AcScWO6 (P312)

AcScWO6 was modelled from AcScTeO6 (P312) by replacing Te by W.

Our DFT code relaxed the cell in r2SCAN, with our DFT code's soft PAW datasets, plane waves to 590 eV, Gaussian smearing of 0.02 eV. That geometry also served for the hybrid HSE06 (our DFT code). A copy was also relaxed with PBEsol (our DFT code).

Computing times, on virtual CPUs of a shared AMD EPYC server
Method | k-points | One run
r2SCAN (our DFT code) | 5×5×5 | 44 s on 1 CPU
PBEsol (our DFT code) | 5×5×5 | 23 s on 1 CPU
r2SCAN+D3(BJ) (our DFT code) | 5×5×5 | 22 s on 1 CPU
mTASK (VASP) | 5×5×5 | not given
HSE06 (our DFT code) | 3×3×3 | 62 s on 1 CPU
HSE12+SOC (our DFT code) | 3×3×3 | 12 min on 2 CPUs
HSE06+BSE (VASP) | 5×5×5 | not given
One run is the wall time to compute the 9-atom cell from scratch, at fixed geometry with those k-points, plus any analysis of its bands, orbitals and charges, which differs between methods. The time of a method with +BSE in its name includes its semilocal bands and screening, but not the run whose gap it borrows.

Spin-orbit coupling is left out of the properties listed below, though the crystal holds Ac and W.

The crystal is trigonal (P312). Its primitive cell in POSCAR format:
AcScWO6
1.0
0 4.626 2.6708
0 -4.626 2.6708
5.2876 0 0
O Sc W Ac
6 1 1 1
Direct
0.3565 0.0542 0.7928
0.9458 0.3023 0.7928
0.6977 0.6435 0.7928
0.9458 0.6435 0.2072
0.6977 0.0542 0.2072
0.3565 0.3023 0.2072
0 0 0
0.6667 0.3333 0
0.3333 0.6667 0.5

Ac has 6 O at 2.54 Å; Sc has 6 O at 2.09 Å; W has 6 O at 1.92 Å.

Property | Method and value
Band gap (eV) | r2SCAN gives 3.77, HSE06 gives 4.82, PBEsol gives 3.34
Formation energy (eV/atom) | r2SCAN gives −3.256, PBEsol gives −3.060
Volume per atom (Å³) | r2SCAN gives 14.52, PBEsol gives 14.29
Mean static permittivity | r2SCAN gives 23.2, PBEsol gives 23.8
Bulk modulus (GPa) | PBEsol gives 130
Harmonic-mean electron mass (m_e) | r2SCAN gives 2.228, PBEsol gives 2.141

In r2SCAN the gap is direct; the valence edge is mainly O p; the conduction edge is mainly W d. Excitons were added by the Bethe-Salpeter equation (HSE06+BSE, in VASP), on r2SCAN bands moved rigidly to the gap of HSE06. In tests, such excitons' binding energies lay 10 to 90% above those of published calculations. The ions are held still. In a polar crystal their screening weakens the real binding, at times severalfold if it is well under 1 eV. The equation's k-mesh and limited bands can put its refractive index 5% off, or 10% near the absorption edge. HSE06's gap is often 1 to 3 eV too narrow in a wide-gap crystal, and about 1 eV in a thin film, which puts the excitons too low by as much, and an index up to 15% too high. In HSE06+BSE, the lowest direct exciton's binding energy is 1.14 eV, the lowest bright exciton's energy is 4.00 eV and the mean refractive index at 589 nm is 2.14. The binding energy counts from the smallest direct gap, and that exciton is dark or weak.

At 0 K, r2SCAN finds no imaginary vibration at the zone centre, though the machine-learned potential SevenNet-0+D3(BJ) finds a vibration that is very soft or unstable.